Relaxed structures: MgSO4

In MgSO4, a fraction x of the S atoms was replaced by Te. Every composition used one cell of 24 atoms with 4 of these sites, and the atoms and the lattice relaxed.

MgSO4 (F-43m), relaxed in r2SCAN (VASP):
{"group": "F-43m", "cell": {"a": 7.776}, "sites": [["Mg", "4a", 0, 0, 0], ["O", "16e", 0.1416, 0.1416, 0.8584], ["S", "4d", 0.25, 0.25, 0.75]]}

MgSO4 (F-43m), relaxed in PBEsol (VASP):
{"group": "F-43m", "cell": {"a": 7.809}, "sites": [["Mg", "4a", 0, 0, 0], ["O", "16e", 0.1414, 0.1414, 0.8586], ["S", "4d", 0.25, 0.25, 0.75]]}

MgSO4 (F-43m), relaxed in MS1 (VASP):
{"group": "F-43m", "cell": {"a": 7.793}, "sites": [["Mg", "4a", 0, 0, 0], ["O", "16e", 0.1416, 0.1416, 0.8583], ["S", "4d", 0.25, 0.25, 0.75]]}

Mg4TeS3O16 (P-43m), unstable to distortion according to a learned potential, relaxed in PBEsol (VASP):
{"group": "P-43m", "cell": {"a": 8.003}, "sites": [["Mg", "4e", 0.2346, 0.2346, 0.7654], ["O", "4e", 0.3704, 0.3704, 0.6296], ["O", "12i", 0.1056, 0.1056, 0.6074], ["S", "3d", 0, 0, 0.5], ["Te", "1b", 0.5, 0.5, 0.5]]}

Mg2TeSO8 (P-4m2), relaxed in r2SCAN (VASP):
{"group": "P-4m2", "cell": {"a": 5.77, "c": 8.177}, "sites": [["Mg", "2g", 0, 0.5, 0.2801], ["O", "4j", 0, 0.2084, 0.3976], ["O", "4k", 0.2516, 0.5, 0.131], ["S", "1d", 0, 0, 0.5], ["Te", "1b", 0.5, 0.5, 0]]}

Mg2TeSO8 (P-4m2), relaxed in PBEsol (VASP):
{"group": "P-4m2", "cell": {"a": 5.787, "c": 8.235}, "sites": [["Mg", "2g", 0, 0.5, 0.2805], ["O", "4j", 0, 0.2089, 0.3976], ["O", "4k", 0.2503, 0.5, 0.1309], ["S", "1d", 0, 0, 0.5], ["Te", "1b", 0.5, 0.5, 0]]}

Mg2TeSO8 (P-4m2), relaxed in MS1 (VASP):
{"group": "P-4m2", "cell": {"a": 5.786, "c": 8.224}, "sites": [["Mg", "2g", 0, 0.5, 0.281], ["O", "4j", 0, 0.2083, 0.398], ["O", "4k", 0.2508, 0.5, 0.1315], ["S", "1d", 0, 0, 0.5], ["Te", "1b", 0.5, 0.5, 0]]}

Mg4Te3SO16 (P-43m), unstable to distortion according to a learned potential, relaxed in PBEsol (VASP):
{"group": "P-43m", "cell": {"a": 8.405}, "sites": [["Mg", "4e", 0.2651, 0.2651, 0.7349], ["O", "4e", 0.3987, 0.3987, 0.6013], ["O", "12i", 0.1261, 0.1261, 0.6199], ["S", "1b", 0.5, 0.5, 0.5], ["Te", "3d", 0, 0, 0.5]]}

MgTeO4 (F-43m), relaxed in r2SCAN (VASP):
{"group": "F-43m", "cell": {"a": 8.572}, "sites": [["Mg", "4a", 0, 0, 0], ["O", "16e", 0.1291, 0.1291, 0.8709], ["Te", "4d", 0.25, 0.25, 0.75]]}

MgTeO4 (F-43m), relaxed in PBEsol (VASP):
{"group": "F-43m", "cell": {"a": 8.614}, "sites": [["Mg", "4a", 0, 0, 0], ["O", "16e", 0.1288, 0.1288, 0.8712], ["Te", "4d", 0.25, 0.25, 0.75]]}

MgTeO4 (F-43m), relaxed in MS1 (VASP):
{"group": "F-43m", "cell": {"a": 8.619}, "sites": [["Mg", "4a", 0, 0, 0], ["O", "16e", 0.1288, 0.1288, 0.8712], ["Te", "4d", 0.25, 0.25, 0.75]]}
